Relaxed structures: Ru2N

In Ru2N, every Ru atom was replaced by V or Zr. Each began in the structure of Ru2N, and the atoms and the lattice relaxed within its symmetry.

Ru2N (I41/amd), unstable to distortion according to a learned potential, relaxed in PBEsol+SOC:
{"group": "I4_1/amd", "origin": 2, "cell": {"a": 4.023, "c": 8.202}, "sites": [["N", "4b", 0, 0.25, 0.375], ["Ru", "8e", 0, 0.25, 0.1077]]}

V2N (I41/amd), relaxed in r2SCAN:
{"group": "I4_1/amd", "origin": 2, "cell": {"a": 3.991, "c": 7.984}, "sites": [["N", "4b", 0, 0.25, 0.375], ["V", "8e", 0, 0.25, 0.1321]]}

V2N (I41/amd), relaxed in PBEsol+SOC:
{"group": "I4_1/amd", "origin": 2, "cell": {"a": 3.965, "c": 7.961}, "sites": [["N", "4b", 0, 0.25, 0.375], ["V", "8e", 0, 0.25, 0.1329]]}

Zr2N (I41/amd), relaxed in r2SCAN:
{"group": "I4_1/amd", "origin": 2, "cell": {"a": 4.522, "c": 9.632}, "sites": [["N", "4b", 0, 0.25, 0.375], ["Zr", "8e", 0, 0.25, 0.1425]]}

Zr2N (I41/amd), relaxed in PBEsol+SOC:
{"group": "I4_1/amd", "origin": 2, "cell": {"a": 4.491, "c": 9.522}, "sites": [["N", "4b", 0, 0.25, 0.375], ["Zr", "8e", 0, 0.25, 0.1422]]}
